Relaxed structures: HfZr2TiO8

One point defect at a time was put into HfZr2TiO8: O vacancy (3-fold site); O vacancy (4-fold site); Zr interstitial. The perfect cell has 24 atoms. Its lattice was held, and the atoms relaxed.

A neutral O vacancy (4-fold site) in HfZr2TiO8 (I-4), 24-atom cell, relaxed in PBE (VASP):
23
Lattice="-2.5296 2.5296 5.2678 2.5296 -2.5296 5.2678 5.0592 5.0592 0" pbc="T T T"
O 1.385 1.448 1.645
O 3.63 3.631 1.647
Hf 5.083 2.554 2.643
Hf 0.017 2.569 2.667
O -0.972 0.986 3.454
O 4.024 1.044 3.563
O 1.063 4.009 3.639
O 1.12 -1.117 3.706
O 1.406 1.414 4.302
O 3.674 3.633 4.3
Zr 5.046 0.011 5.255
Ti 2.52 2.541 5.269
Ti 7.499 2.613 5.311
Zr 5.025 5.085 5.257
O -1.412 1.415 6.24
O 3.642 1.404 6.249
O 1.375 3.653 6.24
O 1.042 0.972 6.933
O 4.032 4.037 6.93
Zr -0.014 2.508 7.879
Zr 5.043 2.534 7.897
O 1.151 1.109 9.586
O 3.928 3.937 9.589

A neutral Zr interstitial in HfZr2TiO8 (I-4), 24-atom cell, relaxed in PBE (VASP):
25
Lattice="-2.5296 2.5296 5.2678 2.5296 -2.5296 5.2678 5.0592 5.0592 0" pbc="T T T"
O 1.428 1.324 1.569
O 3.546 3.7 1.584
Zr 2.53 0 2.778
Zr 2.53 5.059 2.917
O -1.038 1.246 3.698
O 4.081 1.182 3.66
O 1.038 3.814 3.698
O 6.037 3.878 3.66
O 1.486 1.28 4.18
O 3.544 3.79 4.319
Zr 0.022 0.186 5.257
Ti 2.372 2.507 5.285
Zr 5.059 2.53 5.285
Ti -2.372 2.552 5.285
Zr -0.022 4.873 5.257
O 1.501 -1.263 6.271
O 3.559 1.263 6.271
O 1.407 3.733 6.342
O 3.652 6.386 6.342
O 1.101 1.206 6.837
O 4.042 3.889 6.852
Hf 2.53 5.059 7.612
Hf 2.53 0 7.711
O 1.043 1.25 9.448
O 4.045 3.799 9.587
